Relaxed structures: AlN

In AlN, one N atom in 27 was replaced by C, O or P. All runs used one cell of 54 atoms, in which the atoms and the lattice relaxed.

AlN (F-43m), relaxed in r2SCAN+D3(BJ)-ATM:
{"group": "F-43m", "cell": {"a": 4.36}, "sites": [["Al", "4a", 0, 0, 0], ["N", "4c", 0.25, 0.25, 0.25]]}

C substituting for N in AlN (F-43m), 1 in 27, spin-polarized, relaxed in r2SCAN:
{"group": "F-43m", "cell": {"a": 13.141}, "sites": [["Al", "4a", 0, 0, 0], ["Al", "16e", 0.1645, 0.1645, 0.6645], ["Al", "16e", 0.1667, 0.1667, 0.3333], ["Al", "24f", 0, 0, 0.3336], ["Al", "48h", 0, 0.1666, 0.1666], ["C", "4d", 0.25, 0.25, 0.75], ["N", "16e", 0.0833, 0.0833, 0.4167], ["N", "16e", 0.0833, 0.0833, 0.0833], ["N", "24g", 0.0833, 0.25, 0.25], ["N", "48h", 0.0823, 0.0823, 0.7501]]}

C substituting for N in AlN (F-43m), 1 in 27, spin-polarized, relaxed in r2SCAN+D3(BJ)-ATM:
{"group": "F-43m", "cell": {"a": 13.11}, "sites": [["Al", "4c", 0.25, 0.25, 0.25], ["Al", "16e", 0.0833, 0.0833, 0.9167], ["Al", "16e", 0.0855, 0.0855, 0.5855], ["Al", "24g", 0.0836, 0.25, 0.75], ["Al", "48h", 0.0834, 0.0834, 0.25], ["C", "4b", 0, 0, 0.5], ["N", "16e", 0.1667, 0.1667, 0.1667], ["N", "16e", 0.1667, 0.1667, 0.8333], ["N", "24f", 0, 0, 0.1667], ["N", "48h", 0.0001, 0.1677, 0.3323]]}

O substituting for N in AlN (F-43m), 1 in 27, spin-polarized, relaxed in r2SCAN:
{"group": "F-43m", "cell": {"a": 13.105}, "sites": [["Al", "4b", 0, 0, 0.5], ["Al", "16e", 0.1637, 0.1637, 0.1637], ["Al", "16e", 0.1668, 0.1668, 0.8332], ["Al", "24f", 0, 0, 0.1664], ["Al", "48h", 0.0007, 0.1667, 0.6667], ["N", "16e", 0.0833, 0.0833, 0.5833], ["N", "16e", 0.0834, 0.0834, 0.9166], ["N", "24g", 0.0833, 0.25, 0.75], ["N", "48h", 0.084, 0.084, 0.2503], ["O", "4c", 0.25, 0.25, 0.25]]}

O substituting for N in AlN (F-43m), 1 in 27, spin-polarized, relaxed in r2SCAN+D3(BJ)-ATM:
{"group": "F-43m", "cell": {"a": 13.075}, "sites": [["Al", "4b", 0, 0, 0.5], ["Al", "16e", 0.1637, 0.1637, 0.1637], ["Al", "16e", 0.1668, 0.1668, 0.8332], ["Al", "24f", 0, 0, 0.1664], ["Al", "48h", 0.0007, 0.1667, 0.6667], ["N", "16e", 0.0833, 0.0833, 0.5833], ["N", "16e", 0.0834, 0.0834, 0.9166], ["N", "24g", 0.0833, 0.25, 0.75], ["N", "48h", 0.084, 0.084, 0.2503], ["O", "4c", 0.25, 0.25, 0.25]]}

P substituting for N in AlN (F-43m), 1 in 27, relaxed in r2SCAN:
{"group": "F-43m", "cell": {"a": 13.234}, "sites": [["Al", "4c", 0.25, 0.25, 0.25], ["Al", "16e", 0.0833, 0.0833, 0.9167], ["Al", "16e", 0.0946, 0.0946, 0.5946], ["Al", "24g", 0.0833, 0.25, 0.75], ["Al", "48h", 0.0834, 0.0834, 0.2499], ["N", "16e", 0.1667, 0.1667, 0.1667], ["N", "16e", 0.1669, 0.1669, 0.8331], ["N", "24f", 0, 0, 0.1668], ["N", "48h", 0, 0.1697, 0.3303], ["P", "4b", 0, 0, 0.5]]}

P substituting for N in AlN (F-43m), 1 in 27, relaxed in r2SCAN+D3(BJ)-ATM:
{"group": "F-43m", "cell": {"a": 13.203}, "sites": [["Al", "4a", 0, 0, 0], ["Al", "16e", 0.1554, 0.1554, 0.6554], ["Al", "16e", 0.1667, 0.1667, 0.3333], ["Al", "24f", 0, 0, 0.3333], ["Al", "48h", 0.0001, 0.1666, 0.1666], ["N", "16e", 0.0831, 0.0831, 0.4169], ["N", "16e", 0.0833, 0.0833, 0.0833], ["N", "24g", 0.0832, 0.25, 0.25], ["N", "48h", 0.0803, 0.0803, 0.7501], ["P", "4d", 0.25, 0.25, 0.75]]}
